Relaxed structures: Sc6GaAl

In Sc6GaAl, a fraction x of the Al atoms was replaced by Zn. Every composition used one cell of 16 atoms with 2 of these sites, and the atoms and the lattice relaxed.

Sc6GaAl (Amm2), relaxed in r2SCAN (VASP):
{"group": "Amm2", "cell": {"a": 5.01, "b": 6.283, "c": 10.88}, "sites": [["Al", "2b", 0.5, 0, 0.6667], ["Ga", "2a", 0, 0, 0], ["Sc", "2a", 0, 0, 0.5056], ["Sc", "2b", 0.5, 0, 0.1611], ["Sc", "4d", 0, 0.2417, 0.7472], ["Sc", "4e", 0.5, 0.2417, 0.9195]]}

Sc6GaAl (Amm2), relaxed in PBEsol (VASP):
{"group": "Amm2", "cell": {"a": 4.946, "b": 6.206, "c": 10.748}, "sites": [["Al", "2b", 0.5, 0, 0.6667], ["Ga", "2a", 0, 0, 0], ["Sc", "2a", 0, 0, 0.5056], ["Sc", "2b", 0.5, 0, 0.1608], ["Sc", "4d", 0, 0.2418, 0.7472], ["Sc", "4e", 0.5, 0.2414, 0.9196]]}

Sc12Ga2AlZn (Imm2), relaxed in PBEsol (VASP):
{"group": "Imm2", "cell": {"a": 6.195, "b": 9.845, "c": 10.736}, "sites": [["Al", "2b", 0, 0.5, 0.6668], ["Ga", "4d", 0, 0.25, 0.9999], ["Sc", "2a", 0, 0, 0.1617], ["Sc", "2b", 0, 0.5, 0.1595], ["Sc", "4c", 0.2401, 0.5, 0.9188], ["Sc", "4c", 0.2421, 0, 0.9204], ["Sc", "4d", 0, 0.2495, 0.5057], ["Sc", "8e", 0.2416, 0.2492, 0.7473], ["Zn", "2a", 0, 0, 0.6665]]}

Sc6GaZn (Amm2), relaxed in r2SCAN (VASP):
{"group": "Amm2", "cell": {"a": 4.987, "b": 6.255, "c": 10.836}, "sites": [["Ga", "2a", 0, 0, 0], ["Sc", "2a", 0, 0, 0.5053], ["Sc", "2b", 0.5, 0, 0.1607], ["Sc", "4d", 0, 0.2423, 0.7476], ["Sc", "4e", 0.5, 0.2411, 0.9195], ["Zn", "2b", 0.5, 0, 0.6666]]}

Sc6GaZn (Amm2), relaxed in PBEsol (VASP):
{"group": "Amm2", "cell": {"a": 4.905, "b": 6.184, "c": 10.712}, "sites": [["Ga", "2a", 0, 0, 0], ["Sc", "2a", 0, 0, 0.5055], ["Sc", "2b", 0.5, 0, 0.1606], ["Sc", "4d", 0, 0.2417, 0.7473], ["Sc", "4e", 0.5, 0.2408, 0.9196], ["Zn", "2b", 0.5, 0, 0.6668]]}
